Relaxed structures: Co2Ni3Si10

In Co2Ni3Si10, a fraction x of the Ni atoms was replaced by Pd. Every composition used one cell of 15 atoms with 3 of these sites, and the atoms and the lattice relaxed.

Co2Ni2PdSi10 (Imm2), relaxed in PBEsol (VASP):
{"group": "Imm2", "cell": {"a": 3.812, "b": 5.46, "c": 19.116}, "sites": [["Co", "2a", 0, 0, 0.1975], ["Co", "2a", 0, 0, 0.7973], ["Ni", "2a", 0, 0, 0.0024], ["Ni", "2a", 0, 0, 0.6013], ["Pd", "2a", 0, 0, 0.4017], ["Si", "4d", 0, 0.227, 0.8974], ["Si", "4d", 0, 0.2521, 0.1026], ["Si", "4d", 0, 0.2553, 0.7008], ["Si", "4d", 0, 0.2575, 0.2935], ["Si", "4d", 0, 0.2583, 0.5056]]}

Co2NiPd2Si10 (Immm), relaxed in PBEsol (VASP):
{"group": "Immm", "cell": {"a": 3.84, "b": 5.621, "c": 19.169}, "sites": [["Co", "4i", 0, 0, 0.2011], ["Ni", "2a", 0, 0, 0], ["Pd", "4i", 0, 0, 0.3992], ["Si", "4h", 0, 0.2671, 0.5], ["Si", "8l", 0, 0.2293, 0.103], ["Si", "8l", 0, 0.2641, 0.2946]]}

Co2Pd3Si10 (Immm), relaxed in PBEsol (VASP):
{"group": "Immm", "cell": {"a": 3.887, "b": 5.606, "c": 19.731}, "sites": [["Co", "4i", 0, 0, 0.2036], ["Pd", "2a", 0, 0, 0], ["Pd", "4i", 0, 0, 0.3952], ["Si", "4h", 0, 0.2379, 0.5], ["Si", "8l", 0, 0.2331, 0.1088], ["Si", "8l", 0, 0.2662, 0.2935]]}
